Hf9MnO20 (C2/m)

The starting structure is that of TiSn9O20 (C2/m), with Ti replaced by Mn, and Sn replaced by Hf. With Hf_pv and the usual pseudopotentials for O and N, hafnium's oxides and nitrides have formation energies up to about 0.1 eV per atom more negative than with more precise ones.

Method
VASP relaxed the atoms and the lattice in PBE+U, with PBE PAW potentials (O, Mn_pv, Hf_pv), a 520 eV cutoff, Gaussian smearing of 0.05 eV, U = 3.9 eV on Mn d and 4×4×3 k-points along the computed cell's own vectors. r2SCAN was run once at that geometry, with no U, from the same starting spins. The spins are collinear and spin–orbit coupling is left out, so no moment has an orbital part. An atom's moment is the part within a sphere round it, so the atoms' moments needn't add up to the cell's. In a test, such moments on V to Ni lay typically 0.2 to 0.4 μB from measured ordered moments.

Computing times, on virtual CPUs of a shared Intel Xeon server
Method | k-points | Work | Runs | Total CPU time
PBE+U (VASP) | 4×4×3 | 1 cell of 30 atoms, relaxed | 2 | 91 min
r2SCAN (VASP) | 4×4×3 | 1 cell of 30 atoms, fixed geometry | 1 | 1.8 h
A total includes any relaxation, mostly from another method's geometry, and further runs for band edges, spin states, other properties or references, whose cells and meshes can differ.

The PBE+U formation energy is against the pure elements, each relaxed by the same method but with no U on Mn. It includes the fitted corrections of Wang et al. (2021) that the Materials Project uses: −0.687 eV for each O and −1.668 eV for each Mn. In a test on known compounds, such values lay typically 0.05 eV per atom from measured enthalpies, and over 0.18 in one case of ten. It doesn't show whether the crystal is stable against other compounds.

Structure
The crystal is monoclinic (C2/m). Its 30-atom cell in JSON:
{"lattice_angstrom": [[7.25, -3.4098, -0.0379], [7.25, 3.4098, -0.0379], [-0.3576, 0.0, 7.5288]], "species": ["O", "O", "O", "O", "O", "O", "O", "O", "O", "O", "O", "O", "O", "O", "O", "O", "O", "O", "O", "O", "Mn", "Hf", "Hf", "Hf", "Hf", "Hf", "Hf", "Hf", "Hf", "Hf"], "fractional": [[0.7045, 0.2955, 0.0], [0.7038, 0.0942, 0.4067], [0.2955, 0.7045, 0.0], [0.3369, 0.3369, 0.1441], [0.0548, 0.0548, 0.2448], [0.8697, 0.8697, 0.0585], [0.2584, 0.2584, 0.4548], [0.4617, 0.4617, 0.6571], [0.0942, 0.7038, 0.4067], [0.895, 0.5062, 0.1973], [0.4938, 0.105, 0.8027], [0.9058, 0.2962, 0.5933], [0.5062, 0.895, 0.1973], [0.105, 0.4938, 0.8027], [0.5383, 0.5383, 0.3429], [0.1303, 0.1303, 0.9415], [0.7416, 0.7416, 0.5452], [0.9452, 0.9452, 0.7552], [0.6631, 0.6631, 0.8559], [0.2962, 0.9058, 0.5933], [0.0, 0.0, 0.0], [0.0, 0.0, 0.5], [0.1957, 0.1957, 0.197], [0.3987, 0.3987, 0.4005], [0.5994, 0.5994, 0.0984], [0.1987, 0.1987, 0.7009], [0.8013, 0.8013, 0.2991], [0.4006, 0.4006, 0.9016], [0.6013, 0.6013, 0.5995], [0.8043, 0.8043, 0.803]]}

Spin moments in μB, in the same order of atoms:
PBE+U: −0.05 0.00 −0.05 0.00 −0.04 −0.03 0.00 0.00 0.00 0.00 0.00 0.00 0.00 0.00 0.00 −0.03 0.00 −0.04 0.00 0.00 3.19 0.00 0.00 0.00 0.00 0.00 0.00 0.00 0.00 0.00
r2SCAN: −0.02 0.00 −0.02 0.00 0.00 0.00 0.00 0.00 0.00 0.00 0.00 0.00 0.00 0.00 0.00 0.00 0.00 0.00 0.00 0.00 2.95 0.00 0.01 0.00 0.00 0.00 0.00 0.00 0.00 0.01

Results
Net spin moment of the 30-atom cell: PBE+U gives 3.00 μB, r2SCAN gives 3.00 μB
Formation energy: PBE+U gives −3.762 eV/atom
Volume: PBE+U gives 12.40 Å³ per atom

In PBE+U the state given has parallel spins, and a gap at the computed k-points. Its spins started with sizes of 5 μB on Mn. The crystal was relaxed from a start with parallel spins. No other order was tried, so the true one is left open. The relaxation kept the symmetry of the atoms and their starting spins. Any distortions of under 0.02 Å were then averaged out.